Relaxed structures: Si2CGe

In Si2CGe, one C atom in 9 was replaced by B, N or As. All runs used one cell of 36 atoms, in which the atoms and the lattice relaxed.

B substituting for C in Si2CGe (P3m1), 1 in 9, relaxed in PBE (GPAW):
{"group": "R3m", "cell": {"a": 10.411, "c": 18.024}, "sites": [["B", "3a", 0, 0, 0.1816], ["C", "3a", 0, 0, 0.5123], ["C", "3a", 0, 0, 0.8463], ["C", "18c", 0.0037, 0.335, 0.5135], ["Ge", "9b", 0.2207, 0.4413, 0.011], ["Ge", "9b", 0.2219, 0.4439, 0.3435], ["Ge", "9b", 0.2221, 0.4442, 0.6754], ["Si", "3a", 0, 0, 0.0706], ["Si", "3a", 0, 0, 0.4047], ["Si", "3a", 0, 0, 0.7392], ["Si", "9b", 0.2198, 0.4396, 0.8767], ["Si", "9b", 0.2213, 0.4426, 0.5423], ["Si", "9b", 0.2221, 0.1111, 0.5425], ["Si", "18c", 0.0013, 0.3335, 0.7401]]}

N substituting for C in Si2CGe (P3m1), 1 in 9, relaxed in PBE (GPAW):
{"group": "R3m", "cell": {"a": 10.46, "c": 17.84}, "sites": [["C", "3a", 0, 0, 0.5111], ["C", "3a", 0, 0, 0.8465], ["C", "18c", 0.0048, 0.3361, 0.5133], ["Ge", "9b", 0.2165, 0.1082, 0.0124], ["Ge", "9b", 0.2207, 0.4414, 0.0099], ["Ge", "9b", 0.2216, 0.1108, 0.6758], ["N", "3a", 0, 0, 0.1835], ["Si", "3a", 0, 0, 0.0806], ["Si", "3a", 0, 0, 0.4028], ["Si", "3a", 0, 0, 0.7387], ["Si", "9b", 0.2165, 0.4331, 0.8751], ["Si", "9b", 0.2213, 0.1107, 0.5414], ["Si", "9b", 0.222, 0.111, 0.8768], ["Si", "18c", 0.0004, 0.3319, 0.7389]]}

As substituting for C in Si2CGe (P3m1), 1 in 9, relaxed in PBE (GPAW):
{"group": "R3m", "cell": {"a": 10.695, "c": 17.897}, "sites": [["As", "3a", 0, 0, 0.1877], ["C", "3a", 0, 0, 0.5084], ["C", "3a", 0, 0, 0.8472], ["C", "18c", 0.0174, 0.3489, 0.5132], ["Ge", "9b", 0.2171, 0.4343, 0.0169], ["Ge", "9b", 0.219, 0.4381, 0.6755], ["Ge", "9b", 0.2202, 0.1101, 0.6755], ["Si", "3a", 0, 0, 0.0569], ["Si", "3a", 0, 0, 0.3992], ["Si", "3a", 0, 0, 0.7386], ["Si", "9b", 0.1982, 0.3963, 0.8827], ["Si", "9b", 0.2161, 0.108, 0.5394], ["Si", "9b", 0.2164, 0.1082, 0.8751], ["Si", "18c", 0.0019, 0.328, 0.7396]]}
